Relaxed structures: CuBSe2

Biaxial strain was applied to CuBSe2 in the (001) plane. Positive strain is tensile. The atoms and the rest of the lattice relaxed, so that the only stress is the imposed one.

CuBSe2 (I-42d), relaxed in rVV10 (VASP):
{"group": "I-42d", "cell": {"a": 5.377, "c": 9.795}, "sites": [["B", "4b", 0, 0, 0.5], ["Cu", "4a", 0, 0, 0], ["Se", "8d", 0.202, 0.75, 0.625]]}

CuBSe2 (I-42d), +0.5% biaxial strain in the (001) plane, relaxed in r2SCAN (our DFT code):
{"group": "I-42d", "cell": {"a": 5.313, "c": 9.621}, "sites": [["B", "4b", 0, 0, 0.5], ["Cu", "4a", 0, 0, 0], ["Se", "8d", 0.2032, 0.75, 0.625]]}

CuBSe2 (I-42d), +0.5% biaxial strain in the (001) plane, relaxed in PBEsol (our DFT code):
{"group": "I-42d", "cell": {"a": 5.265, "c": 9.591}, "sites": [["B", "4b", 0, 0, 0.5], ["Cu", "4a", 0, 0, 0], ["Se", "8d", 0.2048, 0.75, 0.625]]}

CuBSe2 (I-42d), +0.5% biaxial strain in the (001) plane, relaxed in rVV10 (VASP):
{"group": "I-42d", "cell": {"a": 5.404, "c": 9.741}, "sites": [["B", "4b", 0, 0, 0.5], ["Cu", "4a", 0, 0, 0], ["Se", "8d", 0.2015, 0.75, 0.625]]}

CuBSe2 (I-42d), +0.5% biaxial strain in the (001) plane, relaxed in r2SCAN+D3(BJ) (our DFT code):
{"group": "I-42d", "cell": {"a": 5.286, "c": 9.568}, "sites": [["B", "4b", 0, 0, 0.5], ["Cu", "4a", 0, 0, 0], ["Se", "8d", 0.2036, 0.75, 0.625]]}

CuBSe2 (I-42d), +1% biaxial strain in the (001) plane, relaxed in r2SCAN (our DFT code):
{"group": "I-42d", "cell": {"a": 5.339, "c": 9.569}, "sites": [["B", "4b", 0, 0, 0.5], ["Cu", "4a", 0, 0, 0], ["Se", "8d", 0.2027, 0.75, 0.625]]}

CuBSe2 (I-42d), +1% biaxial strain in the (001) plane, relaxed in PBEsol (our DFT code):
{"group": "I-42d", "cell": {"a": 5.291, "c": 9.537}, "sites": [["B", "4b", 0, 0, 0.5], ["Cu", "4a", 0, 0, 0], ["Se", "8d", 0.2044, 0.75, 0.625]]}

CuBSe2 (I-42d), +1% biaxial strain in the (001) plane, relaxed in rVV10 (VASP):
{"group": "I-42d", "cell": {"a": 5.431, "c": 9.686}, "sites": [["B", "4b", 0, 0, 0.5], ["Cu", "4a", 0, 0, 0], ["Se", "8d", 0.201, 0.75, 0.625]]}

CuBSe2 (I-42d), +1% biaxial strain in the (001) plane, relaxed in r2SCAN+D3(BJ) (our DFT code):
{"group": "I-42d", "cell": {"a": 5.312, "c": 9.514}, "sites": [["B", "4b", 0, 0, 0.5], ["Cu", "4a", 0, 0, 0], ["Se", "8d", 0.2031, 0.75, 0.625]]}

CuBSe2 (I-42d), +1.5% biaxial strain in the (001) plane, relaxed in r2SCAN (our DFT code):
{"group": "I-42d", "cell": {"a": 5.366, "c": 9.516}, "sites": [["B", "4b", 0, 0, 0.5], ["Cu", "4a", 0, 0, 0], ["Se", "8d", 0.2021, 0.75, 0.625]]}

CuBSe2 (I-42d), +1.5% biaxial strain in the (001) plane, relaxed in PBEsol (our DFT code):
{"group": "I-42d", "cell": {"a": 5.317, "c": 9.482}, "sites": [["B", "4b", 0, 0, 0.5], ["Cu", "4a", 0, 0, 0], ["Se", "8d", 0.2039, 0.75, 0.625]]}

CuBSe2 (I-42d), +1.5% biaxial strain in the (001) plane, relaxed in rVV10 (VASP):
{"group": "I-42d", "cell": {"a": 5.457, "c": 9.631}, "sites": [["B", "4b", 0, 0, 0.5], ["Cu", "4a", 0, 0, 0], ["Se", "8d", 0.2005, 0.75, 0.625]]}

CuBSe2 (I-42d), +1.5% biaxial strain in the (001) plane, relaxed in r2SCAN+D3(BJ) (our DFT code):
{"group": "I-42d", "cell": {"a": 5.339, "c": 9.46}, "sites": [["B", "4b", 0, 0, 0.5], ["Cu", "4a", 0, 0, 0], ["Se", "8d", 0.2026, 0.75, 0.625]]}

CuBSe2 (I-42d), +1.5% biaxial strain in the (001) plane, other dimensions held, relaxed in r2SCAN (our DFT code):
{"group": "I-42d", "cell": {"a": 5.366, "c": 9.674}, "sites": [["B", "4b", 0, 0, 0.5], ["Cu", "4a", 0, 0, 0], ["Se", "8d", 0.2024, 0.75, 0.625]]}

CuBSe2 (I-42d), +1.5% biaxial strain in the (001) plane, other dimensions held, relaxed in PBEsol (our DFT code):
{"group": "I-42d", "cell": {"a": 5.317, "c": 9.645}, "sites": [["B", "4b", 0, 0, 0.5], ["Cu", "4a", 0, 0, 0], ["Se", "8d", 0.2042, 0.75, 0.625]]}

CuBSe2 (I-42d), +1.5% biaxial strain in the (001) plane, other dimensions held, relaxed in rVV10 (VASP):
{"group": "I-42d", "cell": {"a": 5.457, "c": 9.795}, "sites": [["B", "4b", 0, 0, 0.5], ["Cu", "4a", 0, 0, 0], ["Se", "8d", 0.2008, 0.75, 0.625]]}

CuBSe2 (I-42d), +1.5% biaxial strain in the (001) plane, other dimensions held, relaxed in r2SCAN+D3(BJ) (our DFT code):
{"group": "I-42d", "cell": {"a": 5.339, "c": 9.62}, "sites": [["B", "4b", 0, 0, 0.5], ["Cu", "4a", 0, 0, 0], ["Se", "8d", 0.2029, 0.75, 0.625]]}
